Relaxed structures: Cs2NaYCl6

In Cs2NaYCl6, one Cl atom in 24 was replaced by S or Se. All runs used one cell of 40 atoms, in which the atoms and the lattice relaxed.

Cs2NaYCl6 (Fm-3m), relaxed in HISS:
{"group": "Fm-3m", "cell": {"a": 10.769}, "sites": [["Cl", "24e", 0, 0, 0.2567], ["Cs", "8c", 0.25, 0.25, 0.25], ["Na", "4a", 0, 0, 0], ["Y", "4b", 0, 0, 0.5]]}

S substituting for Cl in Cs2NaYCl6 (Fm-3m), 1 in 24, spin-polarized, relaxed in r2SCAN:
{"group": "P4mm", "cell": {"a": 10.756, "c": 10.778}, "sites": [["Cl", "1a", 0, 0, 0.2556], ["Cl", "1a", 0, 0, 0.744], ["Cl", "1b", 0.5, 0.5, 0.2533], ["Cl", "2c", 0, 0.5, 0.2443], ["Cl", "2c", 0, 0.5, 0.7559], ["Cl", "4e", 0, 0.2444, 0.4999], ["Cl", "4e", 0, 0.2554, 0], ["Cl", "4f", 0.244, 0.5, 0.0002], ["Cl", "4f", 0.2552, 0.5, 0.5001], ["Cs", "4d", 0.2486, 0.2486, 0.7502], ["Cs", "4d", 0.25, 0.25, 0.2496], ["Na", "1a", 0, 0, 0], ["Na", "1b", 0.5, 0.5, 0.0031], ["Na", "2c", 0, 0.5, 0.5001], ["S", "1b", 0.5, 0.5, 0.7466], ["Y", "1a", 0, 0, 0.4996], ["Y", "1b", 0.5, 0.5, 0.4977], ["Y", "2c", 0, 0.5, 0]]}

S substituting for Cl in Cs2NaYCl6 (Fm-3m), 1 in 24, spin-polarized, relaxed in PBEsol:
{"group": "P4mm", "cell": {"a": 10.664, "c": 10.681}, "sites": [["Cl", "1a", 0, 0, 0.2557], ["Cl", "1a", 0, 0, 0.7438], ["Cl", "1b", 0.5, 0.5, 0.2539], ["Cl", "2c", 0, 0.5, 0.2439], ["Cl", "2c", 0, 0.5, 0.7558], ["Cl", "4e", 0, 0.2442, 0.4996], ["Cl", "4e", 0, 0.2557, 0.0001], ["Cl", "4f", 0.2439, 0.5, 0.9994], ["Cl", "4f", 0.2554, 0.5, 0.5013], ["Cs", "4d", 0.2494, 0.2494, 0.7502], ["Cs", "4d", 0.2497, 0.2497, 0.2494], ["Na", "1a", 0, 0, 0.9998], ["Na", "1b", 0.5, 0.5, 0.003], ["Na", "2c", 0, 0.5, 0.5], ["S", "1b", 0.5, 0.5, 0.7468], ["Y", "1a", 0, 0, 0.4997], ["Y", "1b", 0.5, 0.5, 0.4984], ["Y", "2c", 0, 0.5, 0.9996]]}

S substituting for Cl in Cs2NaYCl6 (Fm-3m), 1 in 24, spin-polarized, relaxed in HISS:
{"group": "P4mm", "cell": {"a": 10.776, "c": 10.802}, "sites": [["Cl", "1a", 0, 0, 0.257], ["Cl", "1a", 0, 0, 0.7427], ["Cl", "1b", 0.5, 0.5, 0.2545], ["Cl", "2c", 0, 0.5, 0.2429], ["Cl", "2c", 0, 0.5, 0.7571], ["Cl", "4e", 0, 0.2431, 0.5001], ["Cl", "4e", 0, 0.2566, 0.9998], ["Cl", "4f", 0.2428, 0.5, 0.0003], ["Cl", "4f", 0.2565, 0.5, 0.4998], ["Cs", "4d", 0.2482, 0.2482, 0.7502], ["Cs", "4d", 0.25, 0.25, 0.2495], ["Na", "1a", 0, 0, 0.0002], ["Na", "1b", 0.5, 0.5, 0.0038], ["Na", "2c", 0, 0.5, 0.5], ["S", "1b", 0.5, 0.5, 0.7463], ["Y", "1a", 0, 0, 0.4996], ["Y", "1b", 0.5, 0.5, 0.4973], ["Y", "2c", 0, 0.5, 0]]}

Se substituting for Cl in Cs2NaYCl6 (Fm-3m), 1 in 24, spin-polarized, relaxed in r2SCAN:
{"group": "P4mm", "cell": {"a": 10.757, "c": 10.848}, "sites": [["Cl", "1a", 0, 0, 0.2565], ["Cl", "1a", 0, 0, 0.743], ["Cl", "1b", 0.5, 0.5, 0.2527], ["Cl", "2c", 0, 0.5, 0.2435], ["Cl", "2c", 0, 0.5, 0.757], ["Cl", "4e", 0, 0.2443, 0.5001], ["Cl", "4e", 0, 0.2552, 0.9997], ["Cl", "4f", 0.2437, 0.5, 0.0021], ["Cl", "4f", 0.2551, 0.5, 0.4967], ["Cs", "4d", 0.2469, 0.2469, 0.7501], ["Cs", "4d", 0.2495, 0.2495, 0.2493], ["Na", "1a", 0, 0, 0.0003], ["Na", "1b", 0.5, 0.5, 0.01], ["Na", "2c", 0, 0.5, 0.4999], ["Se", "1b", 0.5, 0.5, 0.7509], ["Y", "1a", 0, 0, 0.4994], ["Y", "1b", 0.5, 0.5, 0.4936], ["Y", "2c", 0, 0.5, 0.0004]]}

Se substituting for Cl in Cs2NaYCl6 (Fm-3m), 1 in 24, spin-polarized, relaxed in PBEsol:
{"group": "P4mm", "cell": {"a": 10.663, "c": 10.751}, "sites": [["Cl", "1a", 0, 0, 0.2569], ["Cl", "1a", 0, 0, 0.743], ["Cl", "1b", 0.5, 0.5, 0.253], ["Cl", "2c", 0, 0.5, 0.2431], ["Cl", "2c", 0, 0.5, 0.757], ["Cl", "4e", 0, 0.2441, 0.5002], ["Cl", "4e", 0, 0.2554, 0.9998], ["Cl", "4f", 0.2436, 0.5, 0.0011], ["Cl", "4f", 0.2554, 0.5, 0.4973], ["Cs", "4d", 0.2474, 0.2474, 0.7503], ["Cs", "4d", 0.2494, 0.2494, 0.2492], ["Na", "1a", 0, 0, 0.0001], ["Na", "1b", 0.5, 0.5, 0.0101], ["Na", "2c", 0, 0.5, 0.5], ["Se", "1b", 0.5, 0.5, 0.7511], ["Y", "1a", 0, 0, 0.4997], ["Y", "1b", 0.5, 0.5, 0.494], ["Y", "2c", 0, 0.5, 0.0001]]}

Se substituting for Cl in Cs2NaYCl6 (Fm-3m), 1 in 24, spin-polarized, relaxed in HISS:
{"group": "P4mm", "cell": {"a": 10.776, "c": 10.878}, "sites": [["Cl", "1a", 0, 0, 0.2583], ["Cl", "1a", 0, 0, 0.7418], ["Cl", "1b", 0.5, 0.5, 0.2535], ["Cl", "2c", 0, 0.5, 0.242], ["Cl", "2c", 0, 0.5, 0.7584], ["Cl", "4e", 0, 0.2431, 0.5007], ["Cl", "4e", 0, 0.2564, 0.9994], ["Cl", "4f", 0.2425, 0.5, 0.0022], ["Cl", "4f", 0.2565, 0.5, 0.4958], ["Cs", "4d", 0.2463, 0.2463, 0.7505], ["Cs", "4d", 0.2497, 0.2497, 0.2492], ["Na", "1a", 0, 0, 0.0007], ["Na", "1b", 0.5, 0.5, 0.0106], ["Na", "2c", 0, 0.5, 0.4998], ["Se", "1b", 0.5, 0.5, 0.7503], ["Y", "1a", 0, 0, 0.4997], ["Y", "1b", 0.5, 0.5, 0.493], ["Y", "2c", 0, 0.5, 0.0004]]}
